Relaxed structures: ScSbSe2Te

In ScSbSe2Te, every Sb atom was replaced by As or Bi. Each began in the structure of ScSbSe2Te, and the atoms and the lattice relaxed within its symmetry.

ScBiSe2Te (R3m), relaxed in PBE+D3(BJ) (VASP):
{"group": "R3m", "cell": {"a": 4.038, "c": 58.312}, "sites": [["Bi", "3a", 0, 0, 0.3014], ["Bi", "3a", 0, 0, 0.702], ["Sc", "3a", 0, 0, 0.1974], ["Sc", "3a", 0, 0, 0.8066], ["Se", "3a", 0, 0, 0.0015], ["Se", "3a", 0, 0, 0.1184], ["Se", "3a", 0, 0, 0.5023], ["Se", "3a", 0, 0, 0.6069], ["Te", "3a", 0, 0, 0.401], ["Te", "3a", 0, 0, 0.8916]]}

ScAsSe2Te (R3m), held on the lattice of ScSbSe2Te, relaxed in PBE+D3(BJ) (VASP):
{"group": "R3m", "cell": {"a": 3.978, "c": 57.668}, "sites": [["As", "3a", 0, 0, 0.3031], ["As", "3a", 0, 0, 0.6946], ["Sc", "3a", 0, 0, 0.1939], ["Sc", "3a", 0, 0, 0.8009], ["Se", "3a", 0, 0, 0.3854], ["Se", "3a", 0, 0, 0.4972], ["Se", "3a", 0, 0, 0.8831], ["Se", "3a", 0, 0, 0.999], ["Te", "3a", 0, 0, 0.1057], ["Te", "3a", 0, 0, 0.608]]}
